Relaxed structures: TiCu2Al

A uniaxial stress strained TiCu2Al along [110]. Positive strain is tensile. The atoms and the rest of the lattice relaxed, so that the only stress is the imposed one.

TiCu2Al (Fm-3m), relaxed in AM05 (VASP):
{"group": "Fm-3m", "cell": {"a": 5.961}, "sites": [["Al", "4b", 0, 0, 0.5], ["Cu", "8c", 0.25, 0.25, 0.25], ["Ti", "4a", 0, 0, 0]]}

TiCu2Al (Fm-3m), relaxed in vdW-DF2 (VASP):
{"group": "Fm-3m", "cell": {"a": 6.144}, "sites": [["Al", "4b", 0, 0, 0.5], ["Cu", "8c", 0.25, 0.25, 0.25], ["Ti", "4a", 0, 0, 0]]}

TiCu2Al (Fm-3m), -3% uniaxial strain along [110], relaxed in r2SCAN (our DFT code):
{"group": "Immm", "cell": {"a": 4.102, "b": 4.199, "c": 6.145}, "sites": [["Al", "2c", 0, 0, 0.5], ["Cu", "4j", 0, 0.5, 0.2482], ["Ti", "2a", 0, 0, 0]]}

TiCu2Al (Fm-3m), -3% uniaxial strain along [110], relaxed in PBEsol (our DFT code):
{"group": "Immm", "cell": {"a": 4.086, "b": 4.179, "c": 6.13}, "sites": [["Al", "2c", 0, 0, 0.5], ["Cu", "4j", 0, 0.5, 0.2482], ["Ti", "2a", 0, 0, 0]]}

TiCu2Al (Fm-3m), -3% uniaxial strain along [110], relaxed in AM05 (VASP):
{"group": "Immm", "cell": {"a": 4.088, "b": 4.181, "c": 6.13}, "sites": [["Al", "2c", 0, 0, 0.5], ["Cu", "4j", 0, 0.5, 0.2484], ["Ti", "2a", 0, 0, 0]]}

TiCu2Al (Fm-3m), -3% uniaxial strain along [110], relaxed in vdW-DF2 (VASP):
{"group": "Immm", "cell": {"a": 4.214, "b": 4.306, "c": 6.337}, "sites": [["Al", "2c", 0, 0, 0.5], ["Cu", "4j", 0, 0.5, 0.248], ["Ti", "2a", 0, 0, 0]]}

TiCu2Al (Fm-3m), -3% uniaxial strain along [110], relaxed in HISS (our DFT code):
{"group": "Immm", "cell": {"a": 4.107, "b": 4.209, "c": 6.147}, "sites": [["Al", "2c", 0, 0, 0.5], ["Cu", "4j", 0, 0.5, 0.2479], ["Ti", "2a", 0, 0, 0]]}

TiCu2Al (Fm-3m), -3% uniaxial strain along [110], relaxed in HSE06 (our DFT code):
{"group": "Immm", "cell": {"a": 4.119, "b": 4.216, "c": 6.175}, "sites": [["Al", "2c", 0, 0, 0.5], ["Cu", "4j", 0, 0.5, 0.2479], ["Ti", "2a", 0, 0, 0]]}

TiCu2Al (Fm-3m), -3% uniaxial strain along [110], relaxed in LDA (CP2K):
{"group": "Immm", "cell": {"a": 4.046, "b": 4.14, "c": 6.067}, "sites": [["Al", "2c", 0, 0, 0.5], ["Cu", "4j", 0, 0.5, 0.2481], ["Ti", "2a", 0, 0, 0]]}

TiCu2Al (Fm-3m), -1.5% uniaxial strain along [110], relaxed in r2SCAN (our DFT code):
{"group": "Immm", "cell": {"a": 4.165, "b": 4.21, "c": 6.069}, "sites": [["Al", "2c", 0, 0, 0.5], ["Cu", "4j", 0, 0.5, 0.2492], ["Ti", "2a", 0, 0, 0]]}

TiCu2Al (Fm-3m), -1.5% uniaxial strain along [110], relaxed in PBEsol (our DFT code):
{"group": "Immm", "cell": {"a": 4.149, "b": 4.192, "c": 6.048}, "sites": [["Al", "2c", 0, 0, 0.5], ["Cu", "4j", 0, 0.5, 0.2492], ["Ti", "2a", 0, 0, 0]]}

TiCu2Al (Fm-3m), -1.5% uniaxial strain along [110], relaxed in AM05 (VASP):
{"group": "Immm", "cell": {"a": 4.152, "b": 4.196, "c": 6.047}, "sites": [["Al", "2c", 0, 0, 0.5], ["Cu", "4j", 0, 0.5, 0.2493], ["Ti", "2a", 0, 0, 0]]}

TiCu2Al (Fm-3m), -1.5% uniaxial strain along [110], relaxed in vdW-DF2 (VASP):
{"group": "Immm", "cell": {"a": 4.279, "b": 4.322, "c": 6.243}, "sites": [["Al", "2c", 0, 0, 0.5], ["Cu", "4j", 0, 0.5, 0.2491], ["Ti", "2a", 0, 0, 0]]}

TiCu2Al (Fm-3m), -1.5% uniaxial strain along [110], relaxed in HISS (our DFT code):
{"group": "Immm", "cell": {"a": 4.17, "b": 4.22, "c": 6.065}, "sites": [["Al", "2c", 0, 0, 0.5], ["Cu", "4j", 0, 0.5, 0.249], ["Ti", "2a", 0, 0, 0]]}

TiCu2Al (Fm-3m), -1.5% uniaxial strain along [110], relaxed in HSE06 (our DFT code):
{"group": "Immm", "cell": {"a": 4.183, "b": 4.228, "c": 6.094}, "sites": [["Al", "2c", 0, 0, 0.5], ["Cu", "4j", 0, 0.5, 0.2491], ["Ti", "2a", 0, 0, 0]]}

TiCu2Al (Fm-3m), -1.5% uniaxial strain along [110], relaxed in LDA (CP2K):
{"group": "Immm", "cell": {"a": 4.108, "b": 4.155, "c": 5.981}, "sites": [["Al", "2c", 0, 0, 0.5], ["Cu", "4j", 0, 0.5, 0.2491], ["Ti", "2a", 0, 0, 0]]}

TiCu2Al (Fm-3m), +1.5% uniaxial strain along [110], relaxed in r2SCAN (our DFT code):
{"group": "Immm", "cell": {"a": 4.245, "b": 4.292, "c": 5.904}, "sites": [["Al", "2c", 0, 0, 0.5], ["Cu", "4j", 0, 0.5, 0.2493], ["Ti", "2a", 0, 0, 0]]}

TiCu2Al (Fm-3m), +1.5% uniaxial strain along [110], relaxed in PBEsol (our DFT code):
{"group": "Immm", "cell": {"a": 4.229, "b": 4.276, "c": 5.879}, "sites": [["Al", "2c", 0, 0, 0.5], ["Cu", "4j", 0, 0.5, 0.2493], ["Ti", "2a", 0, 0, 0]]}

TiCu2Al (Fm-3m), +1.5% uniaxial strain along [110], relaxed in AM05 (VASP):
{"group": "Immm", "cell": {"a": 4.23, "b": 4.278, "c": 5.886}, "sites": [["Al", "2c", 0, 0, 0.5], ["Cu", "4j", 0, 0.5, 0.2493], ["Ti", "2a", 0, 0, 0]]}

TiCu2Al (Fm-3m), +1.5% uniaxial strain along [110], relaxed in vdW-DF2 (VASP):
{"group": "Immm", "cell": {"a": 4.363, "b": 4.41, "c": 6.058}, "sites": [["Al", "2c", 0, 0, 0.5], ["Cu", "4j", 0, 0.5, 0.2491], ["Ti", "2a", 0, 0, 0]]}

TiCu2Al (Fm-3m), +1.5% uniaxial strain along [110], relaxed in HISS (our DFT code):
{"group": "Immm", "cell": {"a": 4.261, "b": 4.297, "c": 5.889}, "sites": [["Al", "2c", 0, 0, 0.5], ["Cu", "4j", 0, 0.5, 0.2494], ["Ti", "2a", 0, 0, 0]]}

TiCu2Al (Fm-3m), +1.5% uniaxial strain along [110], relaxed in HSE06 (our DFT code):
{"group": "Immm", "cell": {"a": 4.277, "b": 4.311, "c": 5.901}, "sites": [["Al", "2c", 0, 0, 0.5], ["Cu", "4j", 0, 0.5, 0.2494], ["Ti", "2a", 0, 0, 0]]}

TiCu2Al (Fm-3m), +1.5% uniaxial strain along [110], relaxed in LDA (CP2K):
{"group": "Immm", "cell": {"a": 4.185, "b": 4.233, "c": 5.826}, "sites": [["Al", "2c", 0, 0, 0.5], ["Cu", "4j", 0, 0.5, 0.2492], ["Ti", "2a", 0, 0, 0]]}

TiCu2Al (Fm-3m), +3% uniaxial strain along [110], relaxed in r2SCAN (our DFT code):
{"group": "Immm", "cell": {"a": 4.253, "b": 4.356, "c": 5.849}, "sites": [["Al", "2c", 0, 0, 0.5], ["Cu", "4j", 0, 0.5, 0.2486], ["Ti", "2a", 0, 0, 0]]}

TiCu2Al (Fm-3m), +3% uniaxial strain along [110], relaxed in PBEsol (our DFT code):
{"group": "Immm", "cell": {"a": 4.239, "b": 4.339, "c": 5.821}, "sites": [["Al", "2c", 0, 0, 0.5], ["Cu", "4j", 0, 0.5, 0.2486], ["Ti", "2a", 0, 0, 0]]}

TiCu2Al (Fm-3m), +3% uniaxial strain along [110], relaxed in AM05 (VASP):
{"group": "Immm", "cell": {"a": 4.24, "b": 4.341, "c": 5.829}, "sites": [["Al", "2c", 0, 0, 0.5], ["Cu", "4j", 0, 0.5, 0.2487], ["Ti", "2a", 0, 0, 0]]}

TiCu2Al (Fm-3m), +3% uniaxial strain along [110], relaxed in vdW-DF2 (VASP):
{"group": "Immm", "cell": {"a": 4.375, "b": 4.475, "c": 5.992}, "sites": [["Al", "2c", 0, 0, 0.5], ["Cu", "4j", 0, 0.5, 0.2483], ["Ti", "2a", 0, 0, 0]]}

TiCu2Al (Fm-3m), +3% uniaxial strain along [110], relaxed in HISS (our DFT code):
{"group": "Immm", "cell": {"a": 4.273, "b": 4.361, "c": 5.83}, "sites": [["Al", "2c", 0, 0, 0.5], ["Cu", "4j", 0, 0.5, 0.2489], ["Ti", "2a", 0, 0, 0]]}

TiCu2Al (Fm-3m), +3% uniaxial strain along [110], relaxed in HSE06 (our DFT code):
{"group": "Immm", "cell": {"a": 4.287, "b": 4.374, "c": 5.844}, "sites": [["Al", "2c", 0, 0, 0.5], ["Cu", "4j", 0, 0.5, 0.2487], ["Ti", "2a", 0, 0, 0]]}

TiCu2Al (Fm-3m), +3% uniaxial strain along [110], relaxed in LDA (CP2K):
{"group": "Immm", "cell": {"a": 4.195, "b": 4.296, "c": 5.765}, "sites": [["Al", "2c", 0, 0, 0.5], ["Cu", "4j", 0, 0.5, 0.2485], ["Ti", "2a", 0, 0, 0]]}

TiCu2Al (Fm-3m), +3% uniaxial strain along [110], other dimensions held, relaxed in r2SCAN (our DFT code):
{"group": "Immm", "cell": {"a": 4.229, "b": 4.356, "c": 5.98}, "sites": [["Al", "2c", 0, 0, 0.5], ["Cu", "4j", 0, 0.5, 0.2479], ["Ti", "2a", 0, 0, 0]]}

TiCu2Al (Fm-3m), +3% uniaxial strain along [110], other dimensions held, relaxed in PBEsol (our DFT code):
{"group": "Immm", "cell": {"a": 4.212, "b": 4.339, "c": 5.957}, "sites": [["Al", "2c", 0, 0, 0.5], ["Cu", "4j", 0, 0.5, 0.2479], ["Ti", "2a", 0, 0, 0]]}

TiCu2Al (Fm-3m), +3% uniaxial strain along [110], other dimensions held, relaxed in AM05 (VASP):
{"group": "Immm", "cell": {"a": 4.215, "b": 4.341, "c": 5.961}, "sites": [["Al", "2c", 0, 0, 0.5], ["Cu", "4j", 0, 0.5, 0.2481], ["Ti", "2a", 0, 0, 0]]}

TiCu2Al (Fm-3m), +3% uniaxial strain along [110], other dimensions held, relaxed in vdW-DF2 (VASP):
{"group": "Immm", "cell": {"a": 4.344, "b": 4.475, "c": 6.144}, "sites": [["Al", "2c", 0, 0, 0.5], ["Cu", "4j", 0, 0.5, 0.2474], ["Ti", "2a", 0, 0, 0]]}

TiCu2Al (Fm-3m), +3% uniaxial strain along [110], other dimensions held, relaxed in HISS (our DFT code):
{"group": "Immm", "cell": {"a": 4.234, "b": 4.361, "c": 5.987}, "sites": [["Al", "2c", 0, 0, 0.5], ["Cu", "4j", 0, 0.5, 0.2478], ["Ti", "2a", 0, 0, 0]]}

TiCu2Al (Fm-3m), +3% uniaxial strain along [110], other dimensions held, relaxed in HSE06 (our DFT code):
{"group": "Immm", "cell": {"a": 4.247, "b": 4.374, "c": 6.006}, "sites": [["Al", "2c", 0, 0, 0.5], ["Cu", "4j", 0, 0.5, 0.2476], ["Ti", "2a", 0, 0, 0]]}

TiCu2Al (Fm-3m), +3% uniaxial strain along [110], other dimensions held, relaxed in LDA (CP2K):
{"group": "Immm", "cell": {"a": 4.171, "b": 4.296, "c": 5.899}, "sites": [["Al", "2c", 0, 0, 0.5], ["Cu", "4j", 0, 0.5, 0.2478], ["Ti", "2a", 0, 0, 0]]}
